Computed properties of SrIn4Sc (F-43m)

This crystal was modelled from SrMg4Sc (F-43m) by replacing Mg by In.

Method
We optimised the atoms and lattice with plane-wave r2SCAN in our DFT code, keeping the symmetry. We then ran PBEsol+SOC (VASP) on the result. For comparison we relaxed it with the hybrid HSE06 (our DFT code) and PBEsol (our DFT code).

Computing times, on virtual CPUs of a shared AMD EPYC server
Method | k-points | One run
r2SCAN (our DFT code) | 8×8×8 | 36 s on 1 CPU
PBEsol (our DFT code) | 8×8×8 | 22 s on 1 CPU
PBEsol+SOC (VASP) | 8×8×8 | not given
r2SCAN-L (VASP) | 8×8×8 | not given
MS2 (VASP) | 8×8×8 | not given
HISS (our DFT code) | 7×7×7 | 52 s on 6 CPUs
HSE06 (our DFT code) | 7×7×7 | 48 s on 6 CPUs
One run is the wall time to compute the 6-atom cell from scratch, at fixed geometry with those k-points, plus any analysis of its bands, orbitals and charges, which differs between methods.

HSE06 tends to make a metal's bands too wide and its moments too large, so a GGA is often nearer to measurement. The density of states is a broadened average over interpolated bands, and can be 20% or more from the value at the Fermi level itself.

Properties
Formation energy (eV/atom): r2SCAN gives −0.339, HSE06 gives −0.287, PBEsol gives −0.287
Volume per atom (Å³): r2SCAN gives 26.05, HSE06 gives 26.27, PBEsol gives 25.31
Bulk modulus (GPa): HSE06 gives 50, PBEsol gives 53
Density of states at E_F (states/eV per atom): r2SCAN gives 0.61, HSE06 gives 0.49, PBEsol gives 0.67, PBEsol+SOC gives 0.68
Highest phonon at Γ (cm⁻¹): r2SCAN gives 201, HSE06 gives 201, PBEsol gives 207

It has no band gap in r2SCAN, and the states at the Fermi level are mainly Sc d and In p. It has none in HISS or HSE06 either.

Stability
At 0 K, r2SCAN finds no imaginary vibration at the zone centre.

Structure
The crystal is cubic (F-43m). Its primitive cell in fractional coordinates:
a, b, c = 6.046, 6.046, 6.046 Å; α, β, γ = 60°, 60°, 60°
In 0.3754 0.8737 0.3754
In 0.3754 0.3754 0.8737
In 0.3754 0.3754 0.3754
In 0.8737 0.3754 0.3754
Sc 0.75 0.75 0.75
Sr 0 0 0